Relaxed structures: Al7AsSb6

The amount of Zn in Al7AsSb6 was varied, by putting it in place of one Al atom (site 1 of 7) in cells of 56 and 14 atoms. In each cell the atoms and the lattice relaxed.

Al7AsSb6 (R3m), relaxed in LDA (CP2K):
{"group": "R3m", "cell": {"a": 4.271, "c": 73.122}, "sites": [["Al", "3a", 0, 0, 0.1436], ["Al", "3a", 0, 0, 0.2834], ["Al", "3a", 0, 0, 0.4286], ["Al", "3a", 0, 0, 0.5738], ["Al", "3a", 0, 0, 0.7135], ["Al", "3a", 0, 0, 0.8587], ["Al", "3a", 0, 0, 0.9985], ["As", "3a", 0, 0, 0.6073], ["Sb", "3a", 0, 0, 0.0345], ["Sb", "3a", 0, 0, 0.1797], ["Sb", "3a", 0, 0, 0.3195], ["Sb", "3a", 0, 0, 0.4646], ["Sb", "3a", 0, 0, 0.7496], ["Sb", "3a", 0, 0, 0.8947]]}

Zn substituting for Al (site 1 of 7) in Al7AsSb6 (R3m), 3.57% Zn, relaxed in r2SCAN (VASP):
{"group": "R3m", "cell": {"a": 8.628, "c": 74.317}, "sites": [["Al", "3a", 0, 0, 0.141], ["Al", "3a", 0, 0, 0.2867], ["Al", "3a", 0, 0, 0.426], ["Al", "3a", 0, 0, 0.5712], ["Al", "3a", 0, 0, 0.7166], ["Al", "3a", 0, 0, 0.8563], ["Al", "9b", 0, 0.5, 0.5715], ["Al", "9b", 0.0002, 0.5001, 0.4258], ["Al", "9b", 0.0003, 0.5001, 0.8562], ["Al", "9b", 0.003, 0.5015, 0.0018], ["Al", "9b", 0.1668, 0.3336, 0.4744], ["Al", "9b", 0.1673, 0.3347, 0.0498], ["Al", "9b", 0.1682, 0.3363, 0.6199], ["As", "3a", 0, 0, 0.393], ["As", "9b", 0.1667, 0.3334, 0.7261], ["Sb", "3a", 0, 0, 0.1051], ["Sb", "3a", 0, 0, 0.2506], ["Sb", "3a", 0, 0, 0.5353], ["Sb", "3a", 0, 0, 0.6805], ["Sb", "3a", 0, 0, 0.8204], ["Sb", "3a", 0, 0, 0.9661], ["Sb", "9b", 0.0002, 0.5001, 0.8203], ["Sb", "9b", 0.0007, 0.5003, 0.2505], ["Sb", "9b", 0.0049, 0.5025, 0.6806], ["Sb", "9b", 0.1668, 0.3335, 0.8688], ["Sb", "9b", 0.1668, 0.3337, 0.4386], ["Sb", "9b", 0.1671, 0.3341, 0.299], ["Zn", "3a", 0, 0, 0.0013]]}

Zn substituting for Al (site 1 of 7) in Al7AsSb6 (R3m), 3.57% Zn, relaxed in PBEsol (VASP):
{"group": "R3m", "cell": {"a": 8.611, "c": 74.131}, "sites": [["Al", "3a", 0, 0, 0.1437], ["Al", "3a", 0, 0, 0.2835], ["Al", "3a", 0, 0, 0.4287], ["Al", "3a", 0, 0, 0.574], ["Al", "3a", 0, 0, 0.7132], ["Al", "3a", 0, 0, 0.859], ["Al", "9b", 0, 0.5, 0.4285], ["Al", "9b", 0.0003, 0.5001, 0.8589], ["Al", "9b", 0.0013, 0.5007, 0.2836], ["Al", "9b", 0.0032, 0.5016, 0.7134], ["Al", "9b", 0.1668, 0.3335, 0.9075], ["Al", "9b", 0.1668, 0.3336, 0.4771], ["Al", "9b", 0.1685, 0.337, 0.3315], ["As", "3a", 0, 0, 0.6072], ["As", "9b", 0.0001, 0.5001, 0.6074], ["Sb", "3a", 0, 0, 0.0337], ["Sb", "3a", 0, 0, 0.1796], ["Sb", "3a", 0, 0, 0.3195], ["Sb", "3a", 0, 0, 0.4647], ["Sb", "3a", 0, 0, 0.7493], ["Sb", "3a", 0, 0, 0.8949], ["Sb", "9b", 0.0002, 0.5001, 0.4645], ["Sb", "9b", 0.0004, 0.5002, 0.8948], ["Sb", "9b", 0.001, 0.5005, 0.0342], ["Sb", "9b", 0.1668, 0.3336, 0.5131], ["Sb", "9b", 0.167, 0.334, 0.0828], ["Sb", "9b", 0.17, 0.3401, 0.6528], ["Zn", "3a", 0, 0, 0.9987]]}

Zn substituting for Al (site 1 of 7) in Al7AsSb6 (R3m), 3.57% Zn, relaxed in LDA (CP2K):
{"group": "R3m", "cell": {"a": 8.521, "c": 73.312}, "sites": [["Al", "3a", 0, 0, 0.1411], ["Al", "3a", 0, 0, 0.2867], ["Al", "3a", 0, 0, 0.4262], ["Al", "3a", 0, 0, 0.5713], ["Al", "3a", 0, 0, 0.7165], ["Al", "3a", 0, 0, 0.8564], ["Al", "9b", 0, 0.5, 0.5715], ["Al", "9b", 0.0002, 0.5001, 0.426], ["Al", "9b", 0.0003, 0.5001, 0.8563], ["Al", "9b", 0.0034, 0.5017, 0.0018], ["Al", "9b", 0.1668, 0.3336, 0.4745], ["Al", "9b", 0.1674, 0.3347, 0.0497], ["Al", "9b", 0.1682, 0.3364, 0.6199], ["As", "3a", 0, 0, 0.3929], ["As", "9b", 0.1667, 0.3335, 0.726], ["Sb", "3a", 0, 0, 0.1052], ["Sb", "3a", 0, 0, 0.2506], ["Sb", "3a", 0, 0, 0.5353], ["Sb", "3a", 0, 0, 0.6804], ["Sb", "3a", 0, 0, 0.8204], ["Sb", "3a", 0, 0, 0.9661], ["Sb", "9b", 0.0002, 0.5001, 0.8203], ["Sb", "9b", 0.0007, 0.5004, 0.2505], ["Sb", "9b", 0.0058, 0.5029, 0.6805], ["Sb", "9b", 0.1668, 0.3335, 0.8688], ["Sb", "9b", 0.1669, 0.3337, 0.4386], ["Sb", "9b", 0.1671, 0.3342, 0.299], ["Zn", "3a", 0, 0, 0.0012]]}

Zn substituting for Al (site 1 of 7) in Al7AsSb6 (R3m), 14.3% Zn, relaxed in r2SCAN (VASP):
14
Lattice="2.1419 3.7099 0 -2.1419 3.7099 0 0 -2.4733 24.9809" pbc="T T T"
Sb 0 0 2.548
Al 0 4.947 3.534
Sb 0 4.947 6.216
Al 0 2.473 7.162
Sb 0 2.473 9.839
Al 0 0 10.782
Sb 0 0 13.453
Al 0 4.947 14.408
Sb 0 4.947 17.069
Al 0 2.473 18.042
As 0 2.473 20.496
Al 0 0 21.239
Sb 0 0 23.903
Zn 0 4.947 24.911

Zn substituting for Al (site 1 of 7) in Al7AsSb6 (R3m), 14.3% Zn, relaxed in PBEsol (VASP):
14
Lattice="2.135 3.6979 0 -2.135 3.6979 0 0 -2.4653 24.937" pbc="T T T"
Sb 0 0 2.518
Al 0 4.931 3.518
Sb 0 4.931 6.193
Al 0 2.465 7.145
Sb 0 2.465 9.816
Al 0 0 10.765
Sb 0 0 13.429
Al 0 4.931 14.39
Sb 0 4.931 17.045
Al 0 2.465 18.023
As 0 2.465 20.478
Al 0 0 21.213
Sb 0 0 23.872
Zn 0 4.931 24.855

Zn substituting for Al (site 1 of 7) in Al7AsSb6 (R3m), 14.3% Zn, relaxed in LDA (CP2K):
14
Lattice="2.1145 3.6625 0 -2.1145 3.6625 0 0 -2.4416 24.6418" pbc="T T T"
Sb 0 0 2.504
Al 0 4.883 3.481
Sb 0 4.883 6.127
Al 0 2.442 7.062
Sb 0 2.442 9.703
Al 0 0 10.634
Sb 0 0 13.27
Al 0 4.883 14.21
Sb 0 4.883 16.837
Al 0 2.442 17.794
As 0 2.442 20.228
Al 0 0 20.965
Sb 0 0 23.593
Zn 0 4.883 24.567
